Relaxed structures: Ga2Se3

Biaxial strain was applied to Ga2Se3 in the (001) plane. Positive strain is tensile. The atoms and the rest of the lattice relaxed, so that the only stress is the imposed one.

Ga2Se3 (Cc), relaxed in optB88-vdW (VASP):
{"group": "Cc", "cell": {"a": 6.746, "b": 11.794, "c": 6.735, "beta": 108.86}, "sites": [["Ga", "4a", 0.0002, 0.0852, 0.9993], ["Ga", "4a", 0.4699, 0.2474, 0.9954], ["Se", "4a", 0.3292, 0.4214, 0.1112], ["Se", "4a", 0.3596, 0.2375, 0.6064], ["Se", "4a", 0.3709, 0.0809, 0.1402]]}

Ga2Se3 (Cc), relaxed in r2SCAN+rVV10 (our DFT code):
{"group": "Cc", "cell": {"a": 6.673, "b": 11.685, "c": 6.654, "beta": 108.77}, "sites": [["Ga", "4a", 0.0001, 0.085, 0.9989], ["Ga", "4a", 0.4694, 0.2477, 0.9956], ["Se", "4a", 0.3335, 0.4213, 0.1124], ["Se", "4a", 0.3578, 0.2404, 0.6079], ["Se", "4a", 0.3689, 0.0822, 0.1375]]}

Ga2Se3 (Cc), relaxed in LDA (SIESTA):
{"group": "Cc", "cell": {"a": 6.616, "b": 11.534, "c": 6.613, "beta": 108.96}, "sites": [["Ga", "4a", 0.4705, 0.2476, 0.995], ["Ga", "4a", 0.4997, 0.414, 0.499], ["Se", "4a", 0.3235, 0.4218, 0.1093], ["Se", "4a", 0.3619, 0.2334, 0.6044], ["Se", "4a", 0.3742, 0.0791, 0.1446]]}

Ga2Se3 (Cc), -0.8% biaxial strain in the (001) plane, relaxed in r2SCAN (our DFT code):
{"group": "Cc", "cell": {"a": 6.668, "b": 11.718, "c": 6.702, "beta": 108.45}, "sites": [["Ga", "4a", 0.469, 0.2484, 0.9951], ["Ga", "4a", 0.4999, 0.4151, 0.4982], ["Se", "4a", 0.3354, 0.4215, 0.1142], ["Se", "4a", 0.3577, 0.2416, 0.6095], ["Se", "4a", 0.3679, 0.0833, 0.1354]]}

Ga2Se3 (Cc), -0.8% biaxial strain in the (001) plane, relaxed in PBEsol (our DFT code):
{"group": "Cc", "cell": {"a": 6.597, "b": 11.556, "c": 6.647, "beta": 108.66}, "sites": [["Ga", "4a", 0.0006, 0.0858, 0.0019], ["Ga", "4a", 0.03, 0.2513, 0.5055], ["Se", "4a", 0.1274, 0.4189, 0.3581], ["Se", "4a", 0.1384, 0.2646, 0.8934], ["Se", "4a", 0.1738, 0.0778, 0.3888]]}

Ga2Se3 (Cc), -0.8% biaxial strain in the (001) plane, relaxed in r2SCAN+rVV10 (our DFT code):
{"group": "Cc", "cell": {"a": 6.619, "b": 11.591, "c": 6.665, "beta": 108.56}, "sites": [["Ga", "4a", 0.0004, 0.0851, 0.0018], ["Ga", "4a", 0.0303, 0.2522, 0.505], ["Se", "4a", 0.13, 0.4189, 0.3623], ["Se", "4a", 0.1406, 0.2612, 0.8915], ["Se", "4a", 0.1689, 0.0786, 0.387]]}

Ga2Se3 (Cc), -0.8% biaxial strain in the (001) plane, relaxed in HSE06 (our DFT code):
{"group": "Cc", "cell": {"a": 6.691, "b": 11.775, "c": 6.713, "beta": 108.41}, "sites": [["Ga", "4a", 0.0001, 0.0851, 0.9981], ["Ga", "4a", 0.4685, 0.2488, 0.9947], ["Se", "4a", 0.3372, 0.4218, 0.1144], ["Se", "4a", 0.3567, 0.2426, 0.6096], ["Se", "4a", 0.3672, 0.0847, 0.1356]]}

Ga2Se3 (Cc), -0.8% biaxial strain in the (001) plane, relaxed in LDA (SIESTA):
{"group": "Cc", "cell": {"a": 6.563, "b": 11.442, "c": 6.624, "beta": 108.76}, "sites": [["Ga", "4a", 0.0008, 0.0863, 0.0019], ["Ga", "4a", 0.0294, 0.2522, 0.5058], ["Se", "4a", 0.1248, 0.4216, 0.3547], ["Se", "4a", 0.1365, 0.2683, 0.895], ["Se", "4a", 0.1788, 0.078, 0.3903]]}

Ga2Se3 (Cc), +0.8% biaxial strain in the (001) plane, relaxed in r2SCAN (our DFT code):
{"group": "Cc", "cell": {"a": 6.776, "b": 11.907, "c": 6.684, "beta": 108.82}, "sites": [["Ga", "4a", 0.0011, 0.085, 0.9994], ["Ga", "4a", 0.4683, 0.2485, 0.9955], ["Se", "4a", 0.3409, 0.4217, 0.1133], ["Se", "4a", 0.354, 0.2448, 0.6082], ["Se", "4a", 0.3655, 0.0863, 0.136]]}

Ga2Se3 (Cc), +0.8% biaxial strain in the (001) plane, relaxed in PBEsol (our DFT code):
{"group": "Cc", "cell": {"a": 6.703, "b": 11.743, "c": 6.629, "beta": 109.04}, "sites": [["Ga", "4a", 0.0006, 0.0857, 0.9994], ["Ga", "4a", 0.4694, 0.2486, 0.9954], ["Se", "4a", 0.3317, 0.4222, 0.1103], ["Se", "4a", 0.3579, 0.2389, 0.6054], ["Se", "4a", 0.3702, 0.0838, 0.1418]]}

Ga2Se3 (Cc), +0.8% biaxial strain in the (001) plane, relaxed in r2SCAN+rVV10 (our DFT code):
{"group": "Cc", "cell": {"a": 6.726, "b": 11.778, "c": 6.645, "beta": 108.96}, "sites": [["Ga", "4a", 0.0309, 0.2523, 0.504], ["Ga", "4a", 0.4992, 0.4151, 0.5004], ["Se", "4a", 0.1322, 0.4165, 0.3624], ["Se", "4a", 0.144, 0.258, 0.8927], ["Se", "4a", 0.1639, 0.0787, 0.388]]}

Ga2Se3 (Cc), +0.8% biaxial strain in the (001) plane, relaxed in HSE06 (our DFT code):
{"group": "Cc", "cell": {"a": 6.799, "b": 11.965, "c": 6.697, "beta": 108.77}, "sites": [["Ga", "4a", 0.0015, 0.0852, 0.9991], ["Ga", "4a", 0.4676, 0.249, 0.995], ["Se", "4a", 0.3432, 0.422, 0.1136], ["Se", "4a", 0.3528, 0.2459, 0.6082], ["Se", "4a", 0.3648, 0.088, 0.1365]]}

Ga2Se3 (Cc), +0.8% biaxial strain in the (001) plane, relaxed in LDA (SIESTA):
{"group": "Cc", "cell": {"a": 6.669, "b": 11.627, "c": 6.602, "beta": 109.16}, "sites": [["Ga", "4a", 0.0296, 0.2526, 0.5043], ["Ga", "4a", 0.4998, 0.4141, 0.5002], ["Se", "4a", 0.127, 0.4198, 0.3556], ["Se", "4a", 0.1398, 0.265, 0.8962], ["Se", "4a", 0.174, 0.0783, 0.3913]]}

Ga2Se3 (Cc), +1.6% biaxial strain in the (001) plane, relaxed in r2SCAN (our DFT code):
{"group": "Cc", "cell": {"a": 6.83, "b": 12.002, "c": 6.675, "beta": 109.01}, "sites": [["Ga", "4a", 0.0322, 0.2514, 0.5043], ["Ga", "4a", 0.4982, 0.415, 0.5001], ["Se", "4a", 0.1356, 0.412, 0.3635], ["Se", "4a", 0.148, 0.2536, 0.8925], ["Se", "4a", 0.1562, 0.0782, 0.3871]]}

Ga2Se3 (Cc), +1.6% biaxial strain in the (001) plane, relaxed in PBEsol (our DFT code):
{"group": "Cc", "cell": {"a": 6.756, "b": 11.836, "c": 6.621, "beta": 109.22}, "sites": [["Ga", "4a", 0.031, 0.2514, 0.5043], ["Ga", "4a", 0.4988, 0.4143, 0.5], ["Se", "4a", 0.131, 0.4147, 0.3579], ["Se", "4a", 0.144, 0.2594, 0.8952], ["Se", "4a", 0.1653, 0.0778, 0.3901]]}

Ga2Se3 (Cc), +1.6% biaxial strain in the (001) plane, relaxed in optB88-vdW (VASP):
{"group": "Cc", "cell": {"a": 6.855, "b": 11.983, "c": 6.715, "beta": 109.25}, "sites": [["Ga", "4a", 0.0309, 0.2527, 0.504], ["Ga", "4a", 0.4986, 0.4149, 0.4994], ["Se", "4a", 0.1312, 0.4165, 0.3595], ["Se", "4a", 0.1439, 0.2594, 0.8949], ["Se", "4a", 0.1656, 0.0786, 0.3897]]}

Ga2Se3 (Cc), +1.6% biaxial strain in the (001) plane, relaxed in r2SCAN+rVV10 (our DFT code):
{"group": "Cc", "cell": {"a": 6.78, "b": 11.871, "c": 6.635, "beta": 109.15}, "sites": [["Ga", "4a", 0.0313, 0.2523, 0.5038], ["Ga", "4a", 0.4986, 0.4151, 0.4998], ["Se", "4a", 0.1333, 0.4151, 0.3621], ["Se", "4a", 0.1459, 0.2563, 0.8934], ["Se", "4a", 0.1611, 0.0786, 0.3885]]}

Ga2Se3 (Cc), +1.6% biaxial strain in the (001) plane, relaxed in HSE06 (our DFT code):
{"group": "Cc", "cell": {"a": 6.853, "b": 12.06, "c": 6.69, "beta": 108.96}, "sites": [["Ga", "4a", 0.0329, 0.2509, 0.5051], ["Ga", "4a", 0.4978, 0.4147, 0.5005], ["Se", "4a", 0.1364, 0.4102, 0.3628], ["Se", "4a", 0.1493, 0.2524, 0.8925], ["Se", "4a", 0.1537, 0.0778, 0.3868]]}

Ga2Se3 (Cc), +1.6% biaxial strain in the (001) plane, relaxed in LDA (SIESTA):
{"group": "Cc", "cell": {"a": 6.722, "b": 11.719, "c": 6.592, "beta": 109.36}, "sites": [["Ga", "4a", 0.0298, 0.2527, 0.5037], ["Ga", "4a", 0.4992, 0.4143, 0.4995], ["Se", "4a", 0.1281, 0.4188, 0.3557], ["Se", "4a", 0.1415, 0.2632, 0.8968], ["Se", "4a", 0.1715, 0.0784, 0.3919]]}

Ga2Se3 (Cc), +1.6% biaxial strain in the (001) plane, other dimensions held, relaxed in r2SCAN (our DFT code):
{"group": "Cc", "cell": {"a": 6.83, "b": 12.002, "c": 6.704, "beta": 108.92}, "sites": [["Ga", "4a", 0.0323, 0.2511, 0.5047], ["Ga", "4a", 0.4983, 0.4149, 0.5005], ["Se", "4a", 0.136, 0.4117, 0.3642], ["Se", "4a", 0.1478, 0.2535, 0.8917], ["Se", "4a", 0.1558, 0.078, 0.3865]]}

Ga2Se3 (Cc), +1.6% biaxial strain in the (001) plane, other dimensions held, relaxed in PBEsol (our DFT code):
{"group": "Cc", "cell": {"a": 6.756, "b": 11.836, "c": 6.649, "beta": 109.13}, "sites": [["Ga", "4a", 0.0312, 0.2511, 0.5048], ["Ga", "4a", 0.4989, 0.4142, 0.5005], ["Se", "4a", 0.1314, 0.4142, 0.3585], ["Se", "4a", 0.1439, 0.2593, 0.8945], ["Se", "4a", 0.1648, 0.0776, 0.3894]]}

Ga2Se3 (Cc), +1.6% biaxial strain in the (001) plane, other dimensions held, relaxed in r2SCAN+rVV10 (our DFT code):
{"group": "Cc", "cell": {"a": 6.78, "b": 11.871, "c": 6.666, "beta": 109.05}, "sites": [["Ga", "4a", 0.0314, 0.252, 0.5042], ["Ga", "4a", 0.4987, 0.415, 0.5003], ["Se", "4a", 0.1337, 0.4147, 0.3628], ["Se", "4a", 0.1457, 0.2562, 0.8926], ["Se", "4a", 0.1606, 0.0784, 0.3877]]}

Ga2Se3 (Cc), +1.6% biaxial strain in the (001) plane, other dimensions held, relaxed in HSE06 (our DFT code):
{"group": "Cc", "cell": {"a": 6.853, "b": 12.06, "c": 6.716, "beta": 108.87}, "sites": [["Ga", "4a", 0.033, 0.2506, 0.5054], ["Ga", "4a", 0.498, 0.4146, 0.5008], ["Se", "4a", 0.1368, 0.4099, 0.3635], ["Se", "4a", 0.1492, 0.2523, 0.8918], ["Se", "4a", 0.1532, 0.0777, 0.3861]]}

Ga2Se3 (Cc), +1.6% biaxial strain in the (001) plane, other dimensions held, relaxed in LDA (SIESTA):
{"group": "Cc", "cell": {"a": 6.722, "b": 11.719, "c": 6.624, "beta": 109.24}, "sites": [["Ga", "4a", 0.0006, 0.0858, 0], ["Ga", "4a", 0.47, 0.2476, 0.9958], ["Se", "4a", 0.329, 0.4218, 0.109], ["Se", "4a", 0.3586, 0.2369, 0.6041], ["Se", "4a", 0.3715, 0.0816, 0.1436]]}
